Relaxed structures from a DFT study of interstitial C in BaTiO3 (R3m)

They can include metastable forms and reference structures, such as a clean host or a free molecule. Learned potentials proposed many of the starting structures, and made any amorphous part.

A periodic cell (Ba12CO36Ti12, charge +3, net moment 1 μB), relaxed in DD-RSH-CAM:
61
Lattice="-5.6797 6.5584 -4.6628 2.8399 8.198 4.6628 5.6797 6.5584 -4.6628" pbc="T T T"
Ba 0.031 13.123 -9.28
Ba 0.025 9.877 -6.929
O 2.843 9.862 -6.935
O 1.311 12.337 -6.825
O -0.076 14.661 -6.848
O 1.448 17.227 -6.836
O -2.774 10.131 -6.736
Ti 0.164 13.227 -5.698
Ti -2.902 8.078 -5.601
O 2.831 6.684 -4.748
Ba 2.821 11.478 -4.675
O -2.84 6.607 -4.551
Ba -0.058 6.606 -4.607
O 4.315 9.038 -4.62
O 1.367 9.075 -4.583
O 1.392 13.958 -4.575
O 1.43 18.849 -4.638
O -4.246 9.009 -4.516
O -1.397 9.028 -4.512
O -0.023 11.456 -4.506
O -1.45 13.943 -4.499
O 2.815 16.346 -4.496
Ba -2.822 11.464 -4.256
Ti 5.624 9.845 -3.598
Ti 0.049 9.862 -3.589
Ti 2.778 14.939 -3.36
Ba 5.675 13.113 -2.498
O 1.8 5.5 -2.314
Ba 2.841 8.209 -2.336
O 1.429 10.642 -2.253
O 4.212 10.649 -2.328
Ba -0.023 13.111 -2.263
O 2.817 13.07 -2.288
O 4.261 15.591 -2.304
C 2.937 4.856 -2.18
O -1.309 5.727 -2.224
O 0.076 8.068 -2.225
Ba -2.851 8.242 -2.235
O -2.838 13.089 -2.163
O 1.463 15.605 -2.222
O -1.292 15.712 -2.151
O 4.02 5.544 -2.09
O -1.468 10.672 -2.14
Ti 2.846 11.487 -1.365
Ti 5.733 16.389 -1.298
Ti -2.864 11.493 -1.184
Ti -0.184 6.66 -1.1
O 4.162 12.217 -0.084
O -1.392 7.356 0.022
Ba 5.642 9.813 0.012
Ba 0.003 9.856 -0.045
O 0.048 4.842 0.095
O 1.472 7.342 0.091
O 2.836 9.75 0.087
O 1.339 12.348 0.101
O -1.39 12.35 0.169
Ti 5.597 13.157 0.485
Ti 2.82 8.194 1.024
Ti 0.017 12.983 1.144
Ba 2.853 11.454 2.307
O 1.372 9.082 2.382

A periodic cell (Ba12CO36Ti12, charge +2), relaxed in DD-RSH-CAM:
61
Lattice="-5.6797 6.5584 -4.6628 2.8399 8.198 4.6628 5.6797 6.5584 -4.6628" pbc="T T T"
O 1.248 12.385 -7.033
O -2.836 9.769 -6.931
O 2.783 9.83 -6.856
Ti -0.25 13.251 -6.454
O 4.269 9.029 -4.651
C 0.555 12.794 -4.744
Ba -0.015 6.542 -4.642
O 2.803 6.528 -4.636
Ba 3.004 11.396 -4.63
O -2.86 6.54 -4.515
O 1.344 9.104 -4.513
O -1.356 9.156 -4.522
O 4.178 13.959 -4.513
O 2.757 16.267 -4.538
O 1.382 13.607 -4.258
O 0.257 11.674 -4.249
Ti 5.799 9.866 -3.621
Ti 0.005 9.674 -3.408
Ti 3.03 14.832 -3.397
O 4.098 5.656 -2.388
Ba 2.751 8.268 -2.391
O 5.671 8.365 -2.398
Ba 5.718 13.132 -2.368
O 1.307 5.801 -2.254
Ba -2.817 8.202 -2.313
O -0.028 8.23 -2.254
O -4.22 10.676 -2.326
O 4.233 10.715 -2.277
O -2.813 13.054 -2.283
O -1.361 15.573 -2.279
O 4.236 15.603 -2.266
Ba 2.842 18.021 -2.345
O -1.435 5.798 -2.181
O -1.449 10.69 -2.205
O 1.39 15.592 -2.196
O 1.48 10.654 -2.133
O 2.883 13.104 -2.14
Ba -0.002 13.138 -2.03
Ti -2.824 11.5 -1.3
Ti 2.904 11.483 -1.28
Ti -0.002 16.413 -1.324
Ti 0.014 6.477 -1.224
Ti 5.8 16.459 -1.22
O 4.155 7.437 -0.118
O 1.39 2.52 0.035
O 0.029 4.939 0.039
Ba 2.861 4.928 -0.046
Ba 5.699 9.848 -0.033
Ba 0.027 9.874 0.035
O 7.041 12.306 0.002
O 1.429 7.42 0.064
O 2.86 9.806 0.102
O -1.434 12.309 0.107
O 4.271 12.272 0.091
O 1.322 12.361 0.186
Ti 2.877 8.197 0.935
Ti 5.689 13.114 0.941
Ti -0.027 13.142 1.127
Ba 2.857 11.483 2.267
O 1.343 9.081 2.406
Ba 2.865 8.201 4.443

A periodic cell (Ba12CO36Ti12, charge +1, net moment 1 μB), relaxed in DD-RSH-CAM:
61
Lattice="-5.6797 6.5584 -4.6628 2.8399 8.198 4.6628 5.6797 6.5584 -4.6628" pbc="T T T"
O -2.83 9.791 -6.93
O 2.835 9.79 -6.884
O -1.332 12.342 -6.891
O 1.446 12.297 -6.926
O 0.077 14.703 -6.91
O 1.459 17.223 -6.944
Ti -0.037 13.208 -5.932
Ba -0.028 6.633 -4.656
Ba -2.744 11.505 -4.727
Ba 2.799 11.521 -4.733
O -2.837 6.503 -4.556
O 2.82 6.489 -4.552
O -4.109 8.958 -4.634
O -1.32 9.058 -4.551
O 1.468 13.949 -4.551
O 2.841 16.331 -4.551
O 1.436 9.056 -4.533
O 4.395 9.091 -4.536
O 0.036 11.435 -4.541
O 4.225 13.925 -4.511
Ba 0.14 16.337 -4.54
Ti 0.021 9.863 -3.603
Ti 2.846 14.74 -3.59
Ti -2.996 5.006 -3.541
C 4.435 10.743 -2.559
Ba 2.772 8.065 -2.382
Ba -0.076 13.147 -2.364
Ba 5.726 13.215 -2.364
O 1.406 5.754 -2.286
Ba -2.782 8.202 -2.331
Ba 2.814 18.052 -2.347
O -1.367 5.765 -2.217
O 0.028 8.144 -2.204
O -1.467 10.691 -2.219
O 1.425 10.734 -2.176
O -2.845 13.062 -2.223
O 2.785 13.122 -2.175
O -1.36 15.583 -2.236
O 1.403 15.59 -2.229
O 4.29 15.606 -2.211
O 3.944 10.278 -1.587
Ti 0.028 6.518 -1.295
Ti -2.86 11.476 -1.304
Ti -0.013 16.397 -1.295
Ti 5.638 16.416 -1.274
Ti 2.533 11.694 -1.082
O 0.182 4.859 -0.04
O 4.251 7.435 0.049
Ba -0.06 9.813 -0.004
Ba 8.474 14.75 -0.011
O 1.467 7.37 0.104
O -1.407 12.332 0.114
O 1.366 12.333 0.108
O 4.243 12.305 0.069
O 7.032 12.297 0.072
O 2.649 9.796 0.302
Ti 0.219 3.285 0.873
Ti 5.62 13.07 1.008
Ti 2.804 8.218 1.061
Ba 2.807 11.476 2.299
O 1.35 8.999 2.51

A periodic cell (Ba12CO36Ti12), relaxed in DD-RSH-CAM:
61
Lattice="-5.6797 6.5584 -4.6628 2.8399 8.198 4.6628 5.6797 6.5584 -4.6628" pbc="T T T"
O -2.831 9.819 -6.92
O 2.854 9.802 -6.893
O -1.359 12.327 -6.891
O 1.412 12.316 -6.903
O 0.061 14.703 -6.925
O 1.458 17.231 -6.932
Ti 0.002 13.175 -5.975
Ba -2.782 11.51 -4.699
Ba 2.799 11.509 -4.738
O -2.831 6.538 -4.56
O -4.165 9.007 -4.619
O -1.345 9.056 -4.562
O 1.413 9.051 -4.552
O 1.469 13.97 -4.569
O 2.853 16.427 -4.61
O 2.809 6.489 -4.543
O 4.338 9.09 -4.535
O 0.025 11.433 -4.543
O 4.238 13.938 -4.549
Ba 0.171 16.33 -4.518
Ti 5.801 9.864 -3.735
Ti 0.001 9.85 -3.618
Ti 2.846 14.653 -3.52
Ba 2.753 8.03 -2.387
C 4.3 10.839 -2.439
Ba -0.041 13.127 -2.354
Ba 2.845 18.052 -2.365
O 1.372 5.746 -2.263
Ba -2.81 8.198 -2.327
Ba 5.732 13.199 -2.348
O 2.76 13.273 -2.267
O -1.383 5.771 -2.225
O 0.016 8.149 -2.218
O -1.444 10.683 -2.243
O 1.471 10.711 -2.22
O -2.838 13.076 -2.22
O -1.357 15.597 -2.221
O 1.394 15.647 -2.232
O 4.301 15.632 -2.235
O 3.978 10.089 -1.534
Ti -0.008 6.537 -1.282
Ti -2.845 11.416 -1.278
Ti -0.02 16.412 -1.266
Ti 5.658 16.418 -1.276
Ti 2.708 11.511 -1.15
O 0.1 4.878 -0.002
Ba -0.044 9.818 -0.009
Ba 2.82 14.787 -0.026
O 1.458 7.376 0.112
O 4.227 7.446 0.074
O -1.364 12.349 0.106
O 4.283 12.29 0.054
O 7.05 12.313 0.089
O 1.387 12.382 0.076
O 2.616 9.82 0.326
Ti 5.654 13.065 1.025
Ti 2.819 8.194 1.065
Ti -0.037 13.161 1.053
Ba 2.827 11.475 2.304
O 1.35 9.006 2.532
Ba 2.822 8.187 4.64

A periodic cell (Ba12CO36Ti12, charge -1, net moment 1 μB), relaxed in DD-RSH-CAM:
61
Lattice="-5.6797 6.5584 -4.6628 2.8399 8.198 4.6628 5.6797 6.5584 -4.6628" pbc="T T T"
O -2.833 9.828 -6.91
O 2.864 9.804 -6.906
O -1.371 12.331 -6.894
O 1.392 12.325 -6.904
O 0.041 14.697 -6.942
Ti -0.004 13.174 -5.973
Ba -2.802 11.501 -4.688
Ba 2.8 11.503 -4.702
O -2.829 6.546 -4.557
O 2.821 6.496 -4.552
O -4.177 9.002 -4.627
O 4.337 9.008 -4.638
O -1.35 9.062 -4.551
O 1.405 9.06 -4.551
O 0.01 11.447 -4.551
O 4.241 13.947 -4.565
O 1.464 13.986 -4.579
O 2.866 16.432 -4.607
Ba 0.162 16.361 -4.545
Ti 5.715 9.881 -3.709
Ti 0.011 9.876 -3.604
Ti 2.851 14.664 -3.511
C 4.314 10.821 -2.45
Ba 2.75 8.072 -2.404
Ba -0.013 13.138 -2.355
Ba 2.852 18.035 -2.355
O 1.375 5.75 -2.25
Ba -2.825 8.207 -2.33
O -4.156 10.664 -2.288
Ba 5.708 13.167 -2.345
O 2.781 13.266 -2.282
O -1.391 5.773 -2.223
O 0.01 8.151 -2.218
O -1.416 10.686 -2.242
O 1.434 10.709 -2.221
O -2.823 13.078 -2.214
O -1.358 15.602 -2.221
O 1.401 15.646 -2.229
O 4.301 15.628 -2.233
O 3.956 10.046 -1.477
Ti -0.013 6.55 -1.28
Ti -2.834 11.414 -1.277
Ti 5.702 16.421 -1.273
Ti 2.762 11.47 -1.183
Ti -0.032 16.427 -1.242
O 0.069 4.868 -0.003
Ba -0.046 9.819 -0.001
Ba 2.83 14.793 -0.031
O 1.452 7.361 0.106
O 4.22 7.442 0.074
O 4.279 12.311 0.088
O 7.051 12.32 0.092
O -1.354 12.351 0.108
O 1.388 12.392 0.084
O 2.594 9.804 0.356
Ti -0.008 13.148 1.047
Ti 5.656 13.085 1.036
Ti 2.81 8.183 1.073
Ba 2.836 11.487 2.309
O 1.351 8.985 2.509
Ba 2.841 8.182 4.637

A periodic cell (Ba12CO36Ti12, net moment 2 μB), relaxed in DD-RSH-CAM:
61
Lattice="-5.6797 6.5584 -4.6628 2.8399 8.198 4.6628 5.6797 6.5584 -4.6628" pbc="T T T"
Ba -0.008 9.841 -6.996
O -2.828 9.808 -6.916
O 2.85 9.776 -6.899
O -1.346 12.335 -6.889
O 1.441 12.299 -6.927
O 0.05 14.693 -6.928
Ti -0.058 13.197 -5.929
Ba -0.009 6.641 -4.668
O 4.381 8.972 -4.698
Ba -2.79 11.49 -4.706
Ba 2.808 11.507 -4.72
O 2.837 6.513 -4.551
O -4.137 8.957 -4.629
O 0.022 11.457 -4.556
O 1.467 13.964 -4.556
Ba 0.118 16.372 -4.563
O -2.826 6.506 -4.549
O -1.332 9.069 -4.542
O 1.422 9.071 -4.527
O 4.22 13.937 -4.518
O 2.854 16.347 -4.546
Ti 5.772 9.835 -3.785
Ti 0.017 9.888 -3.601
Ti 2.85 14.75 -3.579
Ti -2.966 5.004 -3.532
C 4.451 10.68 -2.544
Ba 2.785 8.131 -2.384
Ba -0.065 13.168 -2.363
Ba 5.703 13.162 -2.354
O 1.41 5.773 -2.265
Ba -2.806 8.211 -2.34
O -4.124 10.663 -2.276
O -1.372 5.769 -2.226
O 0.02 8.154 -2.207
O -1.418 10.692 -2.22
O 1.408 10.751 -2.195
O -2.824 13.072 -2.222
O 2.798 13.113 -2.193
O -1.363 15.59 -2.234
O 1.404 15.604 -2.219
O 4.29 15.6 -2.212
O 3.91 10.291 -1.488
Ti 0.027 6.534 -1.296
Ti -2.836 11.466 -1.303
Ti -0.03 16.416 -1.274
Ti 5.71 16.4 -1.28
Ti 2.564 11.668 -1.115
O 0.116 4.85 -0.042
O 4.247 7.425 0.04
Ba -0.054 9.821 0
Ba 8.495 14.739 -0.02
O 1.453 7.341 0.096
O -1.376 12.34 0.128
O 1.39 12.337 0.108
O 7.047 12.311 0.078
O 4.258 12.363 0.105
O 2.604 9.767 0.338
Ti 5.64 13.102 1.023
Ti 2.78 8.193 1.073
Ba 2.829 11.482 2.296
O 1.349 8.943 2.468

A periodic cell (Ba12CO36Ti12, charge -2), relaxed in HSE06:
61
Lattice="-5.6797 6.5584 -4.6628 2.8399 8.198 4.6628 5.6797 6.5584 -4.6628" pbc="T T T"
Ba 0.04 13.144 -9.24
Ba 0.029 9.847 -6.919
O 2.776 9.86 -6.933
O 1.353 12.31 -6.863
O -0.004 14.72 -6.865
O -2.781 9.809 -6.756
O -1.385 12.361 -6.778
Ti 0.05 13.153 -5.849
Ti 2.973 8.179 -5.741
Ti -2.769 8.306 -5.679
O 4.276 8.973 -4.74
Ba 0.008 6.616 -4.609
O 2.887 6.697 -4.601
O -4.258 8.982 -4.58
Ba -2.815 11.506 -4.551
Ba 2.851 11.512 -4.645
O -2.891 6.505 -4.519
O -1.458 8.99 -4.512
O 1.362 9.061 -4.53
O -0.038 11.427 -4.497
O 1.388 13.903 -4.543
O 4.197 13.948 -4.545
Ba 0.115 16.289 -4.489
O 2.789 16.343 -4.529
O 1.39 18.888 -4.503
Ti 0.091 9.904 -3.461
Ti 2.914 14.782 -3.452
Ti -2.718 4.933 -3.423
Ti 2.872 4.915 -3.416
Ti 5.673 9.962 -3.412
O 4.102 10.432 -2.619
O -1.46 5.712 -2.275
Ba -2.841 8.228 -2.252
Ba 2.875 8.194 -2.277
O 6.97 10.649 -2.268
Ba 5.746 13.235 -2.344
O 4.183 15.541 -2.279
Ba 0.017 3.294 -2.209
O 1.398 5.792 -2.195
O -0.044 8.148 -2.201
O 1.288 10.623 -2.227
O -1.545 10.671 -2.189
O -2.899 13.088 -2.201
O 2.794 13.064 -2.237
Ba 0.017 13.162 -2.245
O 1.359 15.575 -2.159
Ti 0.119 6.625 -1.13
Ti 2.829 11.522 -1.143
Ti -2.776 11.573 -1.098
O 4.635 11.672 -0.792
O 1.364 7.37 0.044
O 0.003 4.908 0.066
O 2.809 9.798 0.081
Ba -0.017 9.872 0.074
O -1.529 12.274 0.06
O 1.278 12.291 0.084
O 4.195 7.407 0.16
C 4.19 12.398 0.233
Ti 2.946 8.309 1.198
O 1.357 9.045 2.368
O 4.175 9.005 2.388

A periodic cell (Ba12CO36Ti12, charge +3, net moment 1 μB), relaxed in HSE06:
61
Lattice="-5.6797 6.5584 -4.6628 2.8399 8.198 4.6628 5.6797 6.5584 -4.6628" pbc="T T T"
O 1.426 12.29 -6.96
O -2.843 9.772 -6.907
O 2.822 9.79 -6.837
Ti -0.077 13.154 -6.484
Ti 2.786 8.376 -5.697
Ba -2.828 11.463 -4.678
O 2.814 6.518 -4.618
Ba -0.021 6.555 -4.602
O 4.259 9.031 -4.633
O 1.455 9.052 -4.57
Ba 2.861 11.515 -4.601
O -1.066 13.719 -4.598
O -2.835 6.532 -4.489
O -1.313 9.146 -4.501
C 0.086 13.065 -4.508
O 4.161 13.969 -4.514
O 2.761 16.304 -4.53
O 0.056 11.76 -4.404
O 1.19 13.759 -4.413
Ti 5.734 9.844 -3.62
Ti 3.001 14.858 -3.383
Ti -0.07 9.724 -3.287
O 4.17 5.676 -2.397
O 5.665 8.308 -2.402
Ba -2.812 8.202 -2.288
Ba 2.78 8.241 -2.285
O -4.214 10.673 -2.283
O 4.216 10.706 -2.259
Ba 5.665 13.122 -2.34
O 4.234 15.591 -2.255
Ba 2.807 18.013 -2.32
O -1.393 5.781 -2.169
O 1.345 5.787 -2.237
O -0.003 8.244 -2.232
O -1.411 10.646 -2.192
O 1.447 10.664 -2.187
O -2.793 13.04 -2.231
O 2.821 13.092 -2.179
O -1.366 15.548 -2.232
O 1.394 15.59 -2.172
Ba 0.015 13.107 -1.932
Ti -2.895 11.483 -1.257
Ti 2.887 11.492 -1.261
Ti -0.007 16.404 -1.297
Ti 0.012 6.429 -1.193
Ba 5.678 9.847 0
O 7.056 12.289 0.017
O 1.376 2.525 0.064
O 0.003 4.942 0.062
O 1.531 7.365 0.099
O 2.92 9.713 0.099
Ba -0.01 9.869 0.086
O 4.267 12.28 0.083
O -1.397 12.299 0.157
O 1.38 12.302 0.187
Ti 5.676 13.122 0.974
Ti -0.014 13.123 1.142
Ti 2.672 8.293 1.224
Ba 2.847 11.487 2.297
O 1.452 8.993 2.35
Ba 2.836 8.198 4.509

A periodic cell (Ba12CO36Ti12, charge -2), relaxed in DD-RSH-CAM:
61
Lattice="-5.6797 6.5584 -4.6628 2.8399 8.198 4.6628 5.6797 6.5584 -4.6628" pbc="T T T"
Ba 0.047 13.14 -9.246
Ba 0.034 9.845 -6.923
O 2.777 9.861 -6.931
O 1.355 12.314 -6.854
O -0.001 14.707 -6.862
O -1.38 12.363 -6.776
O -2.774 9.809 -6.743
Ti 0.045 13.152 -5.858
Ti 2.979 8.18 -5.745
Ti -2.765 8.318 -5.676
O 4.279 8.972 -4.749
Ba 0.014 6.622 -4.615
O 2.89 6.706 -4.599
O -4.249 8.977 -4.58
Ba 2.855 11.512 -4.644
O -2.886 6.504 -4.514
O -1.456 8.993 -4.504
O 1.357 9.068 -4.525
O -0.039 11.423 -4.489
Ba -2.813 11.514 -4.546
O 1.393 13.91 -4.54
O 4.191 13.948 -4.542
Ba 0.115 16.294 -4.485
O 2.785 16.354 -4.534
Ti 0.097 9.905 -3.465
Ti 2.908 14.767 -3.451
Ti -2.715 4.936 -3.425
Ti 2.869 4.92 -3.424
Ti 5.672 9.966 -3.419
O 4.104 10.424 -2.63
O -1.458 5.707 -2.278
Ba 2.877 8.197 -2.278
O 6.966 10.646 -2.276
Ba 5.748 13.236 -2.338
O 4.178 15.539 -2.284
Ba 0.021 3.289 -2.209
O 1.397 5.79 -2.198
O -0.042 8.141 -2.196
Ba -2.841 8.23 -2.244
O 1.287 10.623 -2.227
O -1.552 10.681 -2.177
O -2.902 13.091 -2.201
O 2.788 13.066 -2.237
Ba 0.014 13.168 -2.248
O 1.361 15.578 -2.155
Ti 0.121 6.623 -1.141
Ti 2.824 11.515 -1.138
Ti -2.774 11.563 -1.091
O 4.622 11.661 -0.811
O 1.356 7.364 0.04
O 0.008 4.899 0.066
O 2.802 9.8 0.081
Ba -0.021 9.867 0.079
O -1.534 12.275 0.058
O 1.275 12.296 0.09
O 4.188 7.413 0.162
O 7.054 12.338 0.168
C 4.217 12.392 0.223
Ti 2.945 8.301 1.199
O 1.351 9.046 2.369
O 4.168 9.005 2.381

A periodic cell (Ba12CO36Ti12, charge +3, net moment 1 μB), relaxed in DD-RSH-CAM:
61
Lattice="-5.6797 6.5584 -4.6628 2.8399 8.198 4.6628 5.6797 6.5584 -4.6628" pbc="T T T"
O 1.43 12.29 -6.972
O -2.842 9.75 -6.908
O 2.815 9.79 -6.827
Ti -0.084 13.159 -6.509
Ti 2.779 8.381 -5.694
Ba -2.827 11.455 -4.687
O 2.814 6.513 -4.62
Ba -0.027 6.556 -4.595
O 1.466 9.047 -4.558
O 4.262 9.036 -4.634
Ba 2.869 11.518 -4.602
O -1.032 13.693 -4.649
O -2.84 6.531 -4.491
O -1.294 9.156 -4.483
C 0.104 13.049 -4.515
O 4.151 13.976 -4.493
O 2.759 16.299 -4.515
O 0.072 11.765 -4.398
O 1.187 13.739 -4.418
Ti 5.733 9.829 -3.631
Ti 3.008 14.867 -3.364
Ti -0.067 9.721 -3.265
O 4.16 5.657 -2.415
O 5.671 8.328 -2.416
Ba -2.81 8.205 -2.287
Ba 2.775 8.248 -2.281
O -4.2 10.678 -2.287
O 4.206 10.714 -2.256
Ba 5.663 13.115 -2.343
Ba 2.8 18.011 -2.317
O -1.39 5.791 -2.165
O 1.338 5.79 -2.231
O -0.001 8.247 -2.22
O -1.411 10.646 -2.186
O 1.447 10.664 -2.181
O -2.794 13.042 -2.235
O 2.821 13.093 -2.175
O -1.371 15.539 -2.241
O 1.391 15.586 -2.172
O 4.232 15.6 -2.241
Ba 0.016 13.104 -1.927
Ti -2.898 11.488 -1.264
Ti 2.891 11.501 -1.259
Ti -0.02 16.39 -1.309
Ti 0.015 6.426 -1.187
Ba 5.677 9.85 -0.009
O 7.051 12.288 0.006
O 1.374 2.525 0.051
O 0.005 4.943 0.058
O 1.533 7.369 0.105
O 2.916 9.704 0.106
Ba -0.016 9.882 0.095
O 4.266 12.28 0.078
O -1.393 12.307 0.162
O 1.372 12.311 0.194
Ti 5.682 13.128 0.966
Ti -0.023 13.131 1.148
Ti 2.654 8.299 1.234
Ba 2.845 11.494 2.29
O 1.448 8.994 2.353
Ba 2.835 8.195 4.503

A periodic cell (Ba12CO36Ti12, charge -1, atomic moments summing to 0.7 μB), relaxed in r2SCAN:
61
Lattice="-5.6797 6.5584 -4.6628 2.8399 8.198 4.6628 5.6797 6.5584 -4.6628" pbc="T T T"
O 2.817 9.879 -6.97
O 1.377 12.321 -6.925
O -1.391 12.372 -6.924
O 0 14.744 -6.921
O 1.426 17.241 -6.907
O -2.621 9.856 -6.663
Ti 0.018 13.109 -5.903
Ba -5.655 6.572 -4.663
Ba -0.05 6.612 -4.653
Ba 2.827 11.48 -4.701
Ba 0.102 16.265 -4.703
O -2.858 6.537 -4.579
O 2.894 6.685 -4.613
O 1.385 9.043 -4.622
O 4.267 9.06 -4.584
Ba -2.843 11.5 -4.612
O -0.031 11.462 -4.61
O 1.444 13.93 -4.605
O 4.242 13.953 -4.595
O 2.841 16.363 -4.586
O -1.4 8.981 -4.498
Ti 0.002 9.868 -3.562
Ti 2.864 14.752 -3.562
Ti 2.912 4.905 -3.452
Ti 5.664 9.858 -3.527
O 2.771 13.083 -2.357
Ba 5.72 13.141 -2.369
O -1.392 5.756 -2.258
O 1.41 5.752 -2.263
Ba -2.834 8.193 -2.333
Ba 2.834 8.216 -2.324
O 1.34 10.625 -2.319
O 4.221 10.646 -2.31
O -1.464 10.683 -2.255
Ba -0.031 13.147 -2.33
O -1.408 15.636 -2.273
O 1.399 15.578 -2.254
O 4.261 15.558 -2.266
Ba 2.876 18.013 -2.326
Ba -0.146 3.258 -2.181
O 0.014 8.166 -2.239
O -2.845 13.103 -2.231
Ti 2.783 11.519 -1.329
Ti 0.018 6.565 -1.242
Ti -2.832 11.505 -1.224
Ti 0.021 16.416 -1.197
Ti 5.662 16.306 -1.142
C 4.203 12.482 -0.141
Ba -0.011 9.838 0.007
O 2.803 9.813 0.036
O 1.354 12.306 0.025
O 1.377 2.482 0.097
O 0.001 4.917 0.081
O 1.449 7.394 0.068
O 4.236 7.41 0.084
O -1.433 12.306 0.064
O 7.081 12.328 0.087
O 4.526 11.675 0.822
Ti 2.851 8.273 1.077
Ti 0.004 13.062 1.102
O 1.389 9.051 2.389
